Relaxed structures: Sc2Se3

Films of Sc2Se3 with (010) faces were cut to different thicknesses. Each has the bulk's composition, and bare surfaces. The in-plane lattice was held at the bulk's, and all atoms relaxed.

Sc2Se3 (P21/m), relaxed in HSE06:
{"group": "P2_1/m", "cell": {"a": 6.739, "b": 3.861, "c": 9.754, "beta": 102.47}, "sites": [["Sc", "2e", 0.1343, 0.75, 0.1461], ["Sc", "2e", 0.2698, 0.75, 0.5192], ["Se", "2e", 0.0456, 0.25, 0.3459], ["Se", "2e", 0.2395, 0.25, 0.9987], ["Se", "2e", 0.4849, 0.25, 0.667]]}

Sc2Se3 (P21/m), relaxed in r2SCAN+D3(BJ)-ATM:
{"group": "P2_1/m", "cell": {"a": 6.675, "b": 3.847, "c": 9.656, "beta": 101.95}, "sites": [["Sc", "2e", 0.1384, 0.75, 0.145], ["Sc", "2e", 0.2683, 0.75, 0.5188], ["Se", "2e", 0.0461, 0.25, 0.3437], ["Se", "2e", 0.2417, 0.25, 0.9941], ["Se", "2e", 0.481, 0.25, 0.6691]]}

The (010) surface of Sc2Se3 (P21/m), 3.8 Å film, relaxed in HSE06:
10
Lattice="9.7561 -0.0293 0 -1.4381 6.5839 0 0 0 14.9043" pbc="T T F"
Se 3.677 0.019 5.946
Se 8.973 1.203 6.263
Se 5.473 3.975 6.277
Sc 1.471 0.734 7.287
Sc 4.955 1.713 7.412
Sc 3.363 4.842 7.492
Sc 6.847 5.821 7.617
Se 2.845 2.58 8.627
Se -0.655 5.351 8.642
Se 4.641 6.536 8.958

The (010) surface of Sc2Se3 (P21/m), 3.8 Å film, relaxed in PBEsol:
10
Lattice="9.6032 0.0001 0 -1.396 6.4759 0 0 0 14.9043" pbc="T T F"
Se 3.679 0.095 5.882
Se 5.359 4.003 6.287
Se 8.66 1.322 6.503
Sc 1.461 0.769 7.185
Sc 4.994 1.702 7.385
Sc 3.213 4.774 7.52
Sc 6.746 5.707 7.719
Se -0.453 5.154 8.401
Se 2.848 2.473 8.617
Se 4.528 6.381 9.023

The (010) surface of Sc2Se3 (P21/m), 3.8 Å film, relaxed in r2SCAN:
10
Lattice="9.7443 -0.0128 0 -1.4253 6.574 0 0 0 14.9043" pbc="T T F"
Se 3.688 0.041 5.926
Se 8.922 1.245 6.317
Se 5.474 3.993 6.285
Sc 1.475 0.743 7.259
Sc 4.972 1.719 7.408
Sc 3.347 4.843 7.496
Sc 6.844 5.818 7.645
Se 2.845 2.569 8.619
Se -0.602 5.316 8.588
Se 4.631 6.521 8.979

The (010) surface of Sc2Se3 (P21/m), 3.8 Å film, relaxed in r2SCAN+D3(BJ)-ATM:
10
Lattice="9.6562 0.0154 0 -1.3934 6.5295 0 0 0 14.9043" pbc="T T F"
Se 3.68 0.087 5.89
Se 5.418 4.011 6.279
Se 8.755 1.314 6.417
Sc 1.464 0.768 7.222
Sc 4.989 1.722 7.396
Sc 3.274 4.822 7.508
Sc 6.799 5.777 7.682
Se -0.492 5.23 8.487
Se 2.845 2.533 8.625
Se 4.583 6.458 9.014

The (010) surface of Sc2Se3 (P21/m), 5.7 Å film, relaxed in HSE06:
15
Lattice="9.7561 -0.0293 0 -1.4381 6.5839 0 0 0 16.8087" pbc="T T F"
Se 5.441 3.573 6.012
Se -0.146 1.075 6.295
Se 3.461 0.493 6.518
Sc 3.51 5.047 6.738
Sc 7.113 5.471 6.701
Sc 1.335 0.592 8.404
Sc 4.67 1.898 8.404
Se 2.412 3.436 8.404
Se -0.992 4.61 8.404
Se 5.134 6.445 8.404
Sc 3.51 5.047 10.071
Sc 7.113 5.471 10.108
Se 3.461 0.493 10.29
Se -0.146 1.075 10.514
Se 5.441 3.573 10.797

The (010) surface of Sc2Se3 (P21/m), 5.7 Å film, relaxed in PBEsol:
15
Lattice="9.6032 0.0001 0 -1.396 6.4759 0 0 0 16.8087" pbc="T T F"
Se 5.382 3.472 6.065
Se -0.173 1.098 6.323
Se 3.383 0.514 6.521
Sc 7.038 5.381 6.716
Sc 3.467 4.974 6.751
Sc 1.319 0.639 8.404
Sc 4.613 1.888 8.404
Se 2.335 3.4 8.404
Se -0.903 4.53 8.404
Se 5.096 6.351 8.404
Sc 3.467 4.974 10.058
Sc 7.038 5.381 10.093
Se 3.383 0.514 10.288
Se -0.173 1.098 10.485
Se 5.382 3.472 10.743

The (010) surface of Sc2Se3 (P21/m), 5.7 Å film, relaxed in r2SCAN:
15
Lattice="9.7443 -0.0128 0 -1.4253 6.574 0 0 0 16.8087" pbc="T T F"
Se 5.463 3.56 6.02
Se -0.176 1.106 6.302
Se 3.449 0.483 6.516
Sc 3.52 5.031 6.73
Sc 7.12 5.477 6.697
Sc 1.32 0.643 8.404
Sc 4.668 1.878 8.404
Se 2.413 3.434 8.404
Se -0.96 4.633 8.404
Se 5.143 6.429 8.404
Sc 3.52 5.031 10.079
Sc 7.12 5.477 10.112
Se 3.449 0.483 10.293
Se -0.176 1.106 10.507
Se 5.463 3.56 10.789

The (010) surface of Sc2Se3 (P21/m), 5.7 Å film, relaxed in r2SCAN+D3(BJ)-ATM:
15
Lattice="9.6562 0.0154 0 -1.3934 6.5295 0 0 0 16.8087" pbc="T T F"
Se 5.445 3.522 6.037
Se -0.209 1.127 6.309
Se 3.408 0.496 6.512
Sc 3.5 5.001 6.728
Sc 7.089 5.455 6.694
Sc 1.301 0.677 8.404
Sc 4.646 1.881 8.404
Se 2.383 3.421 8.404
Se -0.904 4.607 8.404
Se 5.119 6.391 8.404
Sc 3.5 5.001 10.081
Sc 7.089 5.455 10.115
Se 3.408 0.496 10.296
Se -0.209 1.127 10.5
Se 5.445 3.522 10.772

The (010) surface of Sc2Se3 (P21/m), 7.6 Å film, relaxed in HSE06:
20
Lattice="9.7561 -0.0293 0 -1.4381 6.5839 0 0 0 18.713" pbc="T T F"
Se 5.22 3.588 6.005
Se 9.236 0.987 6.101
Se 3.266 0.402 6.386
Sc 6.861 5.448 6.942
Sc 3.332 5.032 6.991
Sc 1.108 0.818 8.03
Sc 4.642 1.9 8.037
Se 4.927 6.376 8.528
Se 2.419 3.307 8.627
Se -1.06 4.946 8.582
Se 9.378 1.609 10.131
Se 5.899 3.248 10.086
Se 3.391 0.178 10.185
Sc 3.676 4.654 10.676
Sc 7.21 5.736 10.683
Sc 4.986 1.523 11.722
Sc 1.458 1.106 11.771
Se 5.052 6.152 12.327
Se -0.918 5.568 12.612
Se 3.098 2.966 12.708

The (010) surface of Sc2Se3 (P21/m), 7.6 Å film, relaxed in PBEsol:
20
Lattice="9.6032 0.0001 0 -1.396 6.4759 0 0 0 18.713" pbc="T T F"
Se 5.11 3.522 6.026
Se 9.044 0.982 6.17
Se 3.19 0.428 6.382
Sc 3.272 4.97 7.045
Sc 6.782 5.306 6.996
Sc 1.099 0.811 8.064
Sc 4.555 1.88 8.061
Se -0.962 4.829 8.615
Se 4.89 6.281 8.575
Se 2.338 3.271 8.681
Se 5.869 3.205 10.032
Se 3.317 0.195 10.138
Se 9.17 1.647 10.098
Sc 7.108 5.665 10.649
Sc 3.652 4.596 10.652
Sc 1.425 1.17 11.717
Sc 4.936 1.506 11.668
Se 5.017 6.048 12.331
Se -0.837 5.494 12.543
Se 3.098 2.954 12.687

The (010) surface of Sc2Se3 (P21/m), 7.6 Å film, relaxed in r2SCAN:
20
Lattice="9.7443 -0.0128 0 -1.4253 6.574 0 0 0 18.713" pbc="T T F"
Se 5.246 3.576 6.004
Se 9.214 1.041 6.123
Se 3.257 0.401 6.389
Sc 6.874 5.459 6.924
Sc 3.349 5.026 6.975
Sc 1.112 0.837 8.041
Sc 4.646 1.901 8.032
Se 4.943 6.374 8.514
Se 2.42 3.319 8.618
Se -1.038 4.94 8.567
Se 9.357 1.621 10.146
Se 5.899 3.242 10.095
Se 3.376 0.188 10.199
Sc 3.673 4.66 10.681
Sc 7.207 5.724 10.672
Sc 4.97 1.536 11.738
Sc 1.446 1.103 11.789
Se 5.062 6.16 12.324
Se -0.895 5.52 12.59
Se 3.073 2.985 12.709

The (010) surface of Sc2Se3 (P21/m), 7.6 Å film, relaxed in r2SCAN+D3(BJ)-ATM:
20
Lattice="9.6562 0.0154 0 -1.3934 6.5295 0 0 0 18.713" pbc="T T F"
Se 5.219 3.559 6.003
Se 9.096 1.104 6.157
Se 3.219 0.424 6.382
Sc 6.842 5.44 6.917
Sc 3.327 5.004 6.976
Sc 4.615 1.9 8.039
Sc 1.099 0.854 8.058
Se 4.924 6.334 8.528
Se 2.388 3.317 8.627
Se -0.985 4.899 8.556
Se 5.874 3.228 10.086
Se 3.339 0.211 10.185
Se 9.247 1.646 10.157
Sc 3.648 4.645 10.674
Sc 7.164 5.69 10.655
Sc 4.936 1.541 11.737
Sc 1.421 1.105 11.796
Se 5.044 6.121 12.331
Se -0.833 5.441 12.556
Se 3.044 2.986 12.71

The (010) surface of Sc2Se3 (P21/m), 9.5 Å film, relaxed in HSE06:
25
Lattice="9.7561 -0.0293 0 -1.4381 6.5839 0 0 0 20.6173" pbc="T T F"
Se 5.424 3.53 6.018
Se 9.456 1.084 6.199
Se 3.403 0.41 6.448
Sc 3.509 5.018 6.808
Sc 7.038 5.486 6.764
Sc 1.288 0.747 8.184
Sc 4.689 1.88 8.216
Se 2.443 3.402 8.44
Se -0.961 4.805 8.41
Se 5.086 6.392 8.434
Se 3.441 0.417 10.309
Se -0.168 1.427 10.309
Se 5.779 3.238 10.309
Sc 3.633 4.861 10.309
Sc 7.228 5.591 10.309
Se 2.443 3.402 12.178
Se -0.961 4.805 12.207
Se 5.086 6.392 12.183
Sc 1.288 0.747 12.433
Sc 4.689 1.88 12.401
Sc 3.509 5.018 13.81
Sc 7.038 5.486 13.854
Se 3.403 0.41 14.169
Se 9.456 1.084 14.419
Se 5.424 3.53 14.6

The (010) surface of Sc2Se3 (P21/m), 9.5 Å film, relaxed in PBEsol:
25
Lattice="9.6032 0.0001 0 -1.396 6.4759 0 0 0 20.6173" pbc="T T F"
Se 5.358 3.437 6.073
Se 9.281 1.118 6.264
Se 3.321 0.423 6.472
Sc 3.471 4.949 6.846
Sc 6.971 5.379 6.801
Sc 1.271 0.771 8.23
Sc 4.611 1.855 8.245
Se 2.373 3.378 8.485
Se -0.882 4.714 8.455
Se 5.054 6.312 8.451
Se 3.351 0.42 10.309
Se -0.207 1.466 10.309
Se 5.744 3.172 10.309
Sc 3.619 4.801 10.309
Sc 7.127 5.539 10.309
Se 2.373 3.378 12.132
Se -0.882 4.714 12.162
Se 5.054 6.312 12.166
Sc 1.271 0.771 12.388
Sc 4.611 1.855 12.372
Sc 3.471 4.949 13.772
Sc 6.971 5.379 13.817
Se 3.321 0.423 14.146
Se 9.281 1.118 14.354
Se 5.358 3.437 14.545

The (010) surface of Sc2Se3 (P21/m), 9.5 Å film, relaxed in r2SCAN:
25
Lattice="9.7443 -0.0128 0 -1.4253 6.574 0 0 0 20.6173" pbc="T T F"
Se 5.444 3.514 6.026
Se 9.425 1.122 6.207
Se 3.39 0.405 6.447
Sc 3.52 5.011 6.797
Sc 7.045 5.488 6.756
Sc 1.281 0.775 8.185
Sc 4.689 1.873 8.214
Se 2.442 3.41 8.439
Se -0.939 4.809 8.408
Se 5.097 6.385 8.426
Se 3.424 0.417 10.309
Se -0.188 1.437 10.309
Se 5.786 3.229 10.309
Sc 3.637 4.863 10.309
Sc 7.228 5.593 10.309
Se 2.442 3.41 12.179
Se -0.939 4.809 12.209
Se 5.097 6.385 12.191
Sc 1.281 0.775 12.433
Sc 4.689 1.873 12.403
Sc 3.52 5.011 13.82
Sc 7.045 5.488 13.861
Se 3.39 0.405 14.171
Se 9.425 1.122 14.41
Se 5.444 3.514 14.591

The (010) surface of Sc2Se3 (P21/m), 9.5 Å film, relaxed in r2SCAN+D3(BJ)-ATM:
25
Lattice="9.6562 0.0154 0 -1.3934 6.5295 0 0 0 20.6173" pbc="T T F"
Se 5.423 3.486 6.037
Se 9.31 1.169 6.231
Se 3.349 0.42 6.447
Sc 3.5 4.984 6.8
Sc 7.017 5.463 6.758
Sc 1.263 0.795 8.202
Sc 4.658 1.869 8.221
Se 2.415 3.404 8.45
Se -0.886 4.774 8.418
Se 5.077 6.349 8.434
Se 3.378 0.425 10.309
Se -0.223 1.448 10.309
Se 5.769 3.205 10.309
Sc 3.624 4.841 10.309
Sc 7.184 5.572 10.309
Se 2.415 3.404 12.167
Se -0.886 4.774 12.2
Se 5.077 6.349 12.184
Sc 1.263 0.795 12.415
Sc 4.658 1.869 12.396
Sc 3.5 4.984 13.817
Sc 7.017 5.463 13.86
Se 3.349 0.42 14.171
Se 9.31 1.169 14.386
Se 5.423 3.486 14.58
